Computed properties of GeSn5C2 (R3m)

GeSn5C2 was derived from GeSi5C2 (R3m; itself made from Si by substitution) by replacing Si by Sn.

How was it computed?
The geometry is from PBEsol (VASP, 520 eV cutoff) under symmetry constraints. Values from the machine-learned potential PET-MAD-S 1.6 follow a separate relaxation.

Computing times, on virtual CPUs of a shared server
Method | k-points | One run
PBEsol (VASP) | 11×11×11 | 2.7 min on 8 CPUs
PET-MAD-S 1.6 | n/a | under 1 s on 1 CPU
One run is the wall time to compute the 8-atom cell from scratch, at fixed geometry with those k-points, plus any analysis of its bands, orbitals and charges, which differs between methods.

The cell's proportions changed by 25% as it relaxed. A machine-learned potential finds that this structure, once disturbed, distorts and gains at least 68 meV per atom. The density of states is a broadened average over interpolated bands, and can be 20% or more from the value at the Fermi level itself. The formation energy's elemental references include diamond-cubic C.

Where are the atoms?
The crystal is trigonal, R3m (No. 160, hexagonal axes), with a = 3.512 Å, c = 48.750 Å. Its sites are C 3a (0, 0, 0.1716), 3a (0, 0, 0.4445); Sn 3a (0, 0, 0.9144), 3a (0, 0, 0.6340), 3a (0, 0, 0.8546), 3a (0, 0, 0.1273), 3a (0, 0, 0.6990); Ge 3a (0, 0, 0.4046).

What is known of its stability?
At 0 K, PET-MAD-S 1.6 finds almost no stiffness against one strain. In PBEsol it is unstable against its elements.

What does the calculation predict?
Property | Method and value
Formation energy (eV/atom) | PBEsol gives 0.515, PET-MAD-S 1.6 gives 0.593
Volume per atom (Å³) | PBEsol gives 21.69, PET-MAD-S 1.6 gives 22.19
Density of states at E_F (states/eV per atom) | PBEsol gives 0.33

It has no band gap in PBEsol.